Relaxed structures: YSc2InN4

One point defect at a time was put into YSc2InN4: Sc vacancy; N interstitial; Ar interstitial. The perfect cell has 32 atoms. Its lattice was held, and the atoms relaxed.

A neutral Sc vacancy in YSc2InN4 (Pmmm), 32-atom cell, spin-polarized, relaxed in r2SCAN (VASP):
{"group": "Fmm2", "cell": {"a": 9.401, "b": 13.182, "c": 13.038}, "sites": [["In", "16e", 0.2458, 0.1235, 0.1258], ["N", "8b", 0.25, 0.25, 0.0015], ["N", "8b", 0.25, 0.25, 0.2474], ["N", "8c", 0, 0.1252, 0.6259], ["N", "8c", 0, 0.1256, 0.8757], ["N", "8c", 0, 0.1341, 0.1178], ["N", "8c", 0, 0.1346, 0.387], ["N", "8d", 0.2293, 0, 0.7459], ["N", "8d", 0.2495, 0, 0.0021], ["Sc", "4a", 0, 0, 0.0092], ["Sc", "4a", 0, 0, 0.5034], ["Sc", "4a", 0, 0, 0.7483], ["Sc", "8c", 0, 0.249, 0.2458], ["Sc", "8c", 0, 0.2499, 0.0008], ["Y", "16e", 0.2461, 0.123, 0.3721]]}

A neutral Sc vacancy in YSc2InN4 (Pmmm), 32-atom cell, spin-polarized, relaxed in PBEsol (VASP) (doubtful):
{"group": "Fmm2", "cell": {"a": 9.343, "b": 13.106, "c": 12.935}, "sites": [["In", "16e", 0.2459, 0.1235, 0.1258], ["N", "8b", 0.25, 0.25, 0.0006], ["N", "8b", 0.25, 0.25, 0.2482], ["N", "8c", 0, 0.1253, 0.6261], ["N", "8c", 0, 0.1256, 0.8758], ["N", "8c", 0, 0.1341, 0.3874], ["N", "8c", 0, 0.1344, 0.1178], ["N", "8d", 0.2287, 0, 0.7466], ["N", "8d", 0.2492, 0, 0.0014], ["Sc", "4a", 0, 0, 0.0096], ["Sc", "4a", 0, 0, 0.5027], ["Sc", "4a", 0, 0, 0.7483], ["Sc", "8c", 0, 0.2487, 0.2455], ["Sc", "8c", 0, 0.2499, 0.0006], ["Y", "16e", 0.2459, 0.123, 0.3721]]}

A neutral N interstitial in YSc2InN4 (Pmmm), 32-atom cell, spin-polarized, relaxed in r2SCAN (VASP):
{"group": "Fmm2", "cell": {"a": 9.401, "b": 13.038, "c": 13.182}, "sites": [["In", "8b", 0.25, 0.25, 0.2431], ["In", "8b", 0.25, 0.25, 0.4931], ["N", "4a", 0, 0, 0.0433], ["N", "4a", 0, 0, 0.2551], ["N", "4a", 0, 0, 0.4931], ["N", "4a", 0, 0, 0.7311], ["N", "4a", 0, 0, 0.9429], ["N", "8c", 0, 0.2469, 0.9931], ["N", "8c", 0, 0.25, 0.743], ["N", "16e", 0.2478, 0.1286, 0.3675], ["N", "16e", 0.2478, 0.1286, 0.6186], ["Sc", "8c", 0, 0.1226, 0.6156], ["Sc", "8c", 0, 0.1226, 0.3705], ["Sc", "8c", 0, 0.1378, 0.8596], ["Sc", "8c", 0, 0.1378, 0.1266], ["Y", "8d", 0.2421, 0, 0.9931], ["Y", "8d", 0.25, 0, 0.2431]]}

A neutral N interstitial in YSc2InN4 (Pmmm), 32-atom cell, spin-polarized, relaxed in PBEsol (VASP):
{"group": "Fmm2", "cell": {"a": 9.343, "b": 12.935, "c": 13.106}, "sites": [["In", "8b", 0.25, 0.25, 0.2431], ["In", "8b", 0.25, 0.25, 0.4931], ["N", "4a", 0, 0, 0.0436], ["N", "4a", 0, 0, 0.2551], ["N", "4a", 0, 0, 0.4931], ["N", "4a", 0, 0, 0.731], ["N", "4a", 0, 0, 0.9426], ["N", "8c", 0, 0.247, 0.9931], ["N", "8c", 0, 0.25, 0.7431], ["N", "16e", 0.2476, 0.1279, 0.3676], ["N", "16e", 0.2476, 0.1279, 0.6186], ["Sc", "8c", 0, 0.1225, 0.3704], ["Sc", "8c", 0, 0.1225, 0.6158], ["Sc", "8c", 0, 0.1377, 0.1262], ["Sc", "8c", 0, 0.1378, 0.86], ["Y", "8d", 0.2426, 0, 0.9931], ["Y", "8d", 0.25, 0, 0.7431]]}

A neutral Ar interstitial in YSc2InN4 (Pmmm), 32-atom cell, relaxed in r2SCAN (VASP):
{"group": "Fmm2", "cell": {"a": 13.038, "b": 13.182, "c": 9.401}, "sites": [["Ar", "4a", 0, 0, 0.8154], ["In", "16e", 0.248, 0.1273, 0.6269], ["N", "8c", 0, 0.116, 0.3711], ["N", "8c", 0, 0.1694, 0.8816], ["N", "8d", 0.1268, 0, 0.1137], ["N", "8d", 0.1318, 0, 0.6075], ["N", "16e", 0.1292, 0.2495, 0.1243], ["N", "16e", 0.2452, 0.1253, 0.3712], ["Sc", "8d", 0.1151, 0, 0.3743], ["Sc", "8d", 0.1669, 0, 0.8945], ["Sc", "16e", 0.1272, 0.2458, 0.3716], ["Y", "8c", 0, 0.1268, 0.1155], ["Y", "8c", 0, 0.1314, 0.6213]]}

A neutral Ar interstitial in YSc2InN4 (Pmmm), 32-atom cell, relaxed in PBEsol (VASP):
{"group": "Fmm2", "cell": {"a": 12.935, "b": 13.106, "c": 9.343}, "sites": [["Ar", "4a", 0, 0, 0.8121], ["In", "16e", 0.2477, 0.1273, 0.6273], ["N", "8c", 0, 0.1169, 0.3707], ["N", "8c", 0, 0.1678, 0.8816], ["N", "8d", 0.1261, 0, 0.1154], ["N", "8d", 0.1313, 0, 0.6056], ["N", "16e", 0.1286, 0.2493, 0.1243], ["N", "16e", 0.2453, 0.1255, 0.3716], ["Sc", "8d", 0.1153, 0, 0.3734], ["Sc", "8d", 0.166, 0, 0.8968], ["Sc", "16e", 0.1272, 0.2462, 0.3714], ["Y", "8c", 0, 0.1269, 0.1161], ["Y", "8c", 0, 0.1313, 0.6204]]}
